Relaxed structures: Cs2GeClBr5

In Cs2GeClBr5, every Ge atom was replaced by Si, Sn or Pb. Each began in the structure of Cs2GeClBr5, and the atoms and the lattice relaxed within its symmetry.

Cs2GeClBr5 (I4mm), relaxed in LDA (GPAW):
{"group": "I4mm", "cell": {"a": 7.237, "c": 10.345}, "sites": [["Br", "2a", 0, 0, 0.4895], ["Br", "8c", 0.2419, 0.2419, 0.2493], ["Cl", "2a", 0, 0, 0.0259], ["Cs", "4b", 0, 0.5, 0.4998], ["Ge", "2a", 0, 0, 0.2488]]}

Cs2GeClBr5 (I4mm), relaxed in AM05 (SIESTA):
{"group": "I4mm", "cell": {"a": 7.485, "c": 10.698}, "sites": [["Br", "2a", 0, 0, 0.4846], ["Br", "8c", 0.2369, 0.2369, 0.2494], ["Cl", "2a", 0, 0, 0.0298], ["Cs", "4b", 0, 0.5, 0.0002], ["Ge", "2a", 0, 0, 0.2488]]}

Cs2SiClBr5 (I4mm), relaxed in PBEsol (our DFT code):
{"group": "I4mm", "cell": {"a": 7.443, "c": 10.572}, "sites": [["Br", "2a", 0, 0, 0.4769], ["Br", "8c", 0.2294, 0.2294, 0.2493], ["Cl", "2a", 0, 0, 0.039], ["Cs", "4b", 0, 0.5, 0.0001], ["Si", "2a", 0, 0, 0.2478]]}

Cs2SiClBr5 (I4mm), relaxed in r2SCAN (our DFT code):
{"group": "I4mm", "cell": {"a": 7.561, "c": 10.732}, "sites": [["Br", "2a", 0, 0, 0.4746], ["Br", "8c", 0.2271, 0.2271, 0.2493], ["Cl", "2a", 0, 0, 0.0416], ["Cs", "4b", 0, 0.5, 0.0001], ["Si", "2a", 0, 0, 0.2475]]}

Cs2SiClBr5 (I4mm), relaxed in LDA (GPAW):
{"group": "I4mm", "cell": {"a": 7.21, "c": 10.282}, "sites": [["Br", "2a", 0, 0, 0.4823], ["Br", "8c", 0.2357, 0.2357, 0.2493], ["Cl", "2a", 0, 0, 0.0338], ["Cs", "4b", 0, 0.5, 0.4999], ["Si", "2a", 0, 0, 0.2479]]}

Cs2SnClBr5 (I4mm), relaxed in HSE06 (our DFT code):
{"group": "I4mm", "cell": {"a": 7.826, "c": 11.111}, "sites": [["Br", "2a", 0, 0, 0.4854], ["Br", "8c", 0.2364, 0.2364, 0.2494], ["Cl", "2a", 0, 0, 0.0284], ["Cs", "4b", 0, 0.5, 0.0001], ["Sn", "2a", 0, 0, 0.2493]]}

Cs2SnClBr5 (I4mm), relaxed in LDA (GPAW):
{"group": "I4mm", "cell": {"a": 7.355, "c": 10.447}, "sites": [["Br", "2a", 0, 0, 0.4985], ["Br", "8c", 0.2497, 0.2497, 0.2494], ["Cl", "2a", 0, 0, 0.0151], ["Cs", "4b", 0, 0.5, 0.0003], ["Sn", "2a", 0, 0, 0.2492]]}

Cs2PbClBr5 (I4mm), relaxed in PBEsol (our DFT code):
{"group": "I4mm", "cell": {"a": 7.62, "c": 10.883}, "sites": [["Br", "2a", 0, 0, 0.4999], ["Br", "8c", 0.2489, 0.2489, 0.7493], ["Cl", "2a", 0, 0, 0.014], ["Cs", "4b", 0, 0.5, 0.0001], ["Pb", "2a", 0, 0, 0.2498]]}

Cs2PbClBr5 (I4mm), relaxed in LDA (GPAW):
{"group": "I4mm", "cell": {"a": 7.387, "c": 10.551}, "sites": [["Br", "2a", 0, 0, 0.5054], ["Br", "8c", 0.2432, 0.2432, 0.7496], ["Cl", "2a", 0, 0, 0.0081], ["Cs", "4b", 0, 0.5, 0.4998], ["Pb", "2a", 0, 0, 0.2497]]}

Cs2PbClBr5 (I4mm), relaxed in AM05 (SIESTA):
{"group": "I4mm", "cell": {"a": 7.64, "c": 10.913}, "sites": [["Br", "2a", 0, 0, 0.5009], ["Br", "8c", 0.2474, 0.2474, 0.7496], ["Cl", "2a", 0, 0, 0.0119], ["Cs", "4b", 0, 0.5, 0.0003], ["Pb", "2a", 0, 0, 0.2494]]}

Cs2SnClBr5 (I4mm), held on the lattice of Cs2GeClBr5, relaxed in HSE06 (our DFT code):
{"group": "I4mm", "cell": {"a": 7.714, "c": 10.97}, "sites": [["Br", "2a", 0, 0, 0.4882], ["Br", "8c", 0.2395, 0.2395, 0.2495], ["Cl", "2a", 0, 0, 0.0256], ["Cs", "4b", 0, 0.5, 0.5], ["Sn", "2a", 0, 0, 0.2493]]}

Cs2SnClBr5 (I4mm), held on the lattice of Cs2GeClBr5, relaxed in PBEsol (our DFT code):
{"group": "I4mm", "cell": {"a": 7.467, "c": 10.658}, "sites": [["Br", "2a", 0, 0, 0.4954], ["Br", "8c", 0.2474, 0.2474, 0.2495], ["Cl", "2a", 0, 0, 0.0183], ["Cs", "4b", 0, 0.5, 0.4999], ["Sn", "2a", 0, 0, 0.2493]]}

Cs2SnClBr5 (I4mm), held on the lattice of Cs2GeClBr5, relaxed in r2SCAN (our DFT code):
{"group": "I4mm", "cell": {"a": 7.592, "c": 10.825}, "sites": [["Br", "2a", 0, 0, 0.4922], ["Br", "8c", 0.244, 0.244, 0.2495], ["Cl", "2a", 0, 0, 0.0215], ["Cs", "4b", 0, 0.5, 0.5], ["Sn", "2a", 0, 0, 0.2493]]}

Cs2SnClBr5 (I4mm), held on the lattice of Cs2GeClBr5, relaxed in LDA (GPAW):
{"group": "I4mm", "cell": {"a": 7.238, "c": 10.343}, "sites": [["Br", "2a", 0, 0, 0.5004], ["Br", "8c", 0.2471, 0.2471, 0.7498], ["Cl", "2a", 0, 0, 0.0127], ["Cs", "4b", 0, 0.5, 0.4999], ["Sn", "2a", 0, 0, 0.2492]]}
